Computed properties of RuRh4Si5 (Cmmm)

RuRh4Si5 was derived from RuCo4Al5 (Cmmm; itself made from CoAl by substitution) by replacing Al by Si, then replacing Co by Rh.

The geometry is from PBEsol (VASP, 450 eV cutoff) under symmetry constraints. Values from the machine-learned potential PET-OMat-S follow a separate relaxation.

Computing times, on virtual CPUs of a shared Intel Xeon server
Method | k-points | One run
PBEsol (VASP) | 10×7×7 | not given
MVS (VASP) | 10×7×7 | not given
r2SCAN (GPAW) | 10×7×7 | 9.1 min on 8 CPUs
RPA@PBEsol (VASP) | n/a | not given
PET-OMat-S | n/a | under 1 s on 1 CPU
One run is the wall time to compute the 10-atom cell from scratch, at fixed geometry with those k-points, plus any analysis of its bands, orbitals and charges, which differs between methods. The RPA's time for a cell covers about twenty starts of its program, on the primitive cell and several k-meshes, which count as one run.

A machine-learned potential finds that this structure, once disturbed, distorts and gains at least 55 meV per atom. The density of states is a broadened average over interpolated bands, and can be 20% or more from the value at the Fermi level itself.

Method | Formation energy (eV/atom) | Volume per atom (Å³) | Bulk modulus (GPa) | Density of states at E_F (states/eV per atom)
PBEsol | −0.636 | 12.69 | n/a | 0.60
PET-OMat-S | −0.541 | 13.08 | 207 | n/a

It has no band gap in PBEsol.

At 0 K, PET-OMat-S finds it unstable, with imaginary vibration in a supercell of 80 atoms (down to 95i cm⁻¹). The RPA's numerical error is about 5 meV per atom in a crystal with a clear gap and 15 in one without (40 in a magnetic metal), or at times three times that, so it doesn't resolve smaller differences. In RPA@PBEsol (VASP), at the PBEsol geometry and so with some strain energy, this crystal's formation energy from the elements is −0.487 eV/atom.

The crystal is orthorhombic (Cmmm). Its primitive cell in JSON:
{"lattice_angstrom": [[0.0, 0.0, -3.182], [0.7832, -3.9119, 0.0], [-9.4094, -3.9183, 0.0]], "species": ["Si", "Si", "Si", "Si", "Si", "Rh", "Rh", "Rh", "Rh", "Ru"], "fractional": [[0.0, 0.6999, 0.6002], [0.0, 0.099, 0.802], [0.0, 0.5, 0.0], [0.0, 0.901, 0.198], [0.0, 0.3001, 0.3998], [0.5, 0.6007, 0.7986], [0.5, 0.3993, 0.2014], [0.5, 0.8001, 0.3999], [0.5, 0.1999, 0.6001], [0.5, 0.0, 0.0]]}